Trigonal LuCuPI from first principles

The starting structure is that of ScCuS2 (P3m1), with S replaced by equal parts of P and I and Sc replaced by Lu in one ordered arrangement.

How was it computed?
We optimised the atoms and lattice with plane-wave PBEsol in VASP, keeping the symmetry. We then ran the hybrid HSE06 (VASP) on the result. For comparison we relaxed it with the machine-learned potential PET-OMat-S+D3(BJ).

Computing times, on virtual CPUs of a shared server
Method | k-points | One run
PBEsol (VASP) | 8×8×4 | 46 s on 1 CPU
mBJ (VASP) | 8×8×4 | 7.3 min on 1 CPU
HSE06 (VASP) | 4×4×2 | 11 min on 1 CPU
PET-OMat-S+D3(BJ) | n/a | under 1 s on 1 CPU
One run is the wall time to compute the 4-atom cell from scratch, at fixed geometry with those k-points, plus any analysis of its bands, orbitals and charges, which differs between methods.

A machine-learned potential finds that this structure, once disturbed, distorts and gains at least 349 meV per atom. Spin-orbit coupling is left out of the properties listed below, though the crystal holds I. The formation energy's elemental references include the I2 molecule and orthorhombic P.

Where are the atoms?
The crystal is trigonal (P3m1). Its primitive cell in fractional coordinates:
a, b, c = 4.14, 4.14, 6.743 Å; α, β, γ = 90°, 90°, 120°
P 0.6667 0.3333 0.7808
Cu 0.6667 0.3333 0.4586
I 0 0 0.2713
Lu 0.3333 0.6667 0.9321

What is known of its stability?
At 0 K, PET-OMat-S+D3(BJ) finds it unstable against strain.

What does the calculation predict?
Property | Method and value
Band gap (eV) | PBEsol gives 1.35, HSE06 gives 2.37
Formation energy (eV/atom) | PBEsol gives −0.631, PET-OMat-S+D3(BJ) gives −0.651
Volume per atom (Å³) | PBEsol gives 25.02, PET-OMat-S+D3(BJ) gives 25.09
Harmonic-mean electron mass (m_e) | PBEsol gives 0.438
Harmonic-mean hole mass (m_e) | PBEsol gives 0.80

In PBEsol the gap is indirect; the valence edge is mainly P p and Cu d.